Computed properties of W5Ag (Cmmm)

The starting structure is that of W (Im-3m), with 1/6 of the W replaced by Ag in one ordered arrangement.

Method
r2SCAN: meta-GGA DFT (our DFT code), gave the structure
HSE06: hybrid DFT (our DFT code), relaxed for itself
PBEsol: plane-wave DFT (our DFT code), relaxed for itself

Computing times, on virtual CPUs of a shared AMD EPYC server
Method | k-points | One run
r2SCAN (our DFT code) | 10×10×9 | 79 s on 1 CPU
r2SCAN (VASP) | 10×10×9 | not given
PBEsol (our DFT code) | 10×10×9 | 48 s on 1 CPU
r2SCAN+D3(BJ)+SOC (our DFT code) | 10×10×9 | 1.8 min on 2 CPUs
HSE06 (our DFT code) | 8×8×7 | 62 s on 6 CPUs
HISS (our DFT code) | 8×8×7 | 57 s on 6 CPUs
One run is the wall time to compute the 6-atom cell from scratch, at fixed geometry with those k-points, plus any analysis of its bands, orbitals and charges, which differs between methods.

HSE06 tends to make a metal's bands too wide and its moments too large, so a GGA is often nearer to measurement. The density of states is a broadened average over interpolated bands, and can be 20% or more from the value at the Fermi level itself.

Properties
Property | r2SCAN | HSE06 | PBEsol
Formation energy (eV/atom) | 0.487 | 0.529 | 0.445
Volume per atom (Å³) | 16.18 | 16.10 | 15.93
Bulk modulus (GPa) | n/a | 282 | n/a
Density of states at E_F (states/eV per atom) | 0.79 | 0.54 | 0.90
Highest phonon at Γ (cm⁻¹) | 205 | n/a | 205

It has no band gap in r2SCAN, and the states at the Fermi level are mainly W d. It has none in HSE06 or HISS either.

Stability
At 0 K, r2SCAN finds no imaginary vibration at the zone centre, though PBEsol finds almost no stiffness against one strain. In r2SCAN it is unstable against its elements.

Structure
The crystal is orthorhombic (Cmmm). Its primitive cell in JSON:
{"lattice_angstrom": [[-2.2764, 4.6644, 0.0], [-2.2764, -4.6644, 0.0], [0.0, 0.0, 4.5709]], "species": ["Ag", "W", "W", "W", "W", "W"], "fractional": [[0.0, 0.0, 0.0], [0.3255, 0.6745, 0.0], [0.5, 0.5, 0.5], [0.6745, 0.3255, 0.0], [0.829, 0.171, 0.5], [0.171, 0.829, 0.5]]}